Crystal record: SrZn2In (R3m)

The starting structure is a calculated one from the Alexandria database (agm003180599).

Our DFT code relaxed the cell in r2SCAN, with our DFT code's soft PAW datasets, plane waves to 500 eV, Gaussian smearing of 0.1 eV. That geometry also served for the hybrid HSE06 (our DFT code). A copy was also relaxed with PBEsol (our DFT code) and the machine-learned potential PET-OMat-S.

Computing times, on virtual CPUs of a shared AMD EPYC server
Method | k-points | One run
r2SCAN (our DFT code) | 11×11×11 | 84 s on 1 CPU
r2SCAN (VASP) | 11×11×11 | not given
PBEsol (our DFT code) | 11×11×11 | 48 s on 1 CPU
r2SCAN+SOC (our DFT code) | 11×11×11 | 83 s on 2 CPUs
HSE06 (our DFT code) | 10×10×10 | 72 s on 8 CPUs
PET-OMat-S | n/a | under 1 s on 1 CPU
One run is the wall time to compute the 4-atom cell from scratch, at fixed geometry with those k-points, plus any analysis of its bands, orbitals and charges, which differs between methods.

The Fermi velocity is from interpolated bands, which at times puts it 10 to 20% too low. HSE06 tends to make a metal's bands too wide and its moments too large, so a GGA is often nearer to measurement. The density of states is a broadened average over interpolated bands, and can be 20% or more from the value at the Fermi level itself.

The crystal is trigonal (R3m). Its primitive cell in POSCAR format:
SrZn2In
1.0
-4.4086 0 0
2.2043 -3.8179 0
2.2043 1.2726 5.9627
Zn Sr In
2 1 1
Direct
0.5921 0.7961 0.3882
0.923 0.4615 0.3845
0.999 0.9995 0.9986
0.4054 0.2027 0.6082

Formation energy (eV/atom): r2SCAN gives −0.299, PBEsol gives −0.236, PET-OMat-S gives −0.245
Volume per atom (Å³): r2SCAN gives 25.09, PBEsol gives 24.35, PET-OMat-S gives 25.90
Bulk modulus (GPa): PBEsol gives 45, PET-OMat-S gives 38
Density of states at E_F (states/eV per atom): r2SCAN gives 0.41, HSE06 gives 0.36, PBEsol gives 0.44
Shear modulus (GPa): PBEsol gives 26, PET-OMat-S gives 20
Debye temperature from elasticity (K): PBEsol gives 245, PET-OMat-S gives 217
Highest phonon at Γ (cm⁻¹): PBEsol gives 190, PET-OMat-S gives 180
Mean Fermi velocity (10⁵ m/s): r2SCAN gives 6.8, HSE06 gives 7.7, PBEsol gives 6.4

It has no band gap in r2SCAN. It has none in HSE06 either.

At 0 K, PBEsol finds no imaginary vibration at the zone centre.